Relaxed structures: Zn2SeTe

Films of Zn2SeTe with (11-20) faces were cut to different thicknesses. Each has the bulk's composition, and bare surfaces. The in-plane lattice was held at the bulk's, and all atoms relaxed.

The (11-20) surface of Zn2SeTe (P3m1), 4.1 Å film, relaxed in PBEsol (Quantum ESPRESSO):
8
Lattice="6.7939 0 0 0 7.1565 0 0 0 15.0675" pbc="T T F"
Te 0.972 6.015 6.149
Se 4.379 1.139 6.462
Zn 6.616 0.885 7.247
Zn 3.32 6.274 7.172
Zn 6.616 4.463 7.821
Zn 3.32 2.696 7.896
Se 4.379 4.717 8.605
Te 0.972 2.437 8.919

The (11-20) surface of Zn2SeTe (P3m1), 6.2 Å film, relaxed in PBEsol (Quantum ESPRESSO):
12
Lattice="6.7939 0 0 0 7.1565 0 0 0 17.135" pbc="T T F"
Te 0.902 5.796 6.233
Se 4.288 1.277 6.461
Zn 6.567 0.817 6.918
Zn 3.284 6.347 7.012
Zn 3.641 2.325 8.568
Te 0.96 2.43 8.568
Se 4.342 4.78 8.568
Zn 0.041 4.929 8.568
Zn 3.284 6.347 10.123
Zn 6.567 0.817 10.217
Se 4.288 1.277 10.674
Te 0.902 5.796 10.902

The (11-20) surface of Zn2SeTe (P3m1), 8.3 Å film, relaxed in PBEsol (Quantum ESPRESSO):
16
Lattice="6.7939 0 0 0 7.1565 0 0 0 19.2025" pbc="T T F"
Te 0.895 5.843 6.123
Se 4.275 1.235 6.531
Zn 6.548 0.782 7.023
Zn 3.22 6.332 7.093
Zn 6.786 4.873 8.367
Te 0.93 2.424 8.632
Zn 3.595 2.367 8.553
Se 4.324 4.77 8.58
Se 4.324 1.192 10.623
Zn 3.595 5.946 10.649
Te 0.93 6.002 10.571
Zn 6.786 1.295 10.835
Zn 3.22 2.753 12.11
Zn 6.548 4.36 12.179
Se 4.275 4.814 12.672
Te 0.895 2.265 13.079
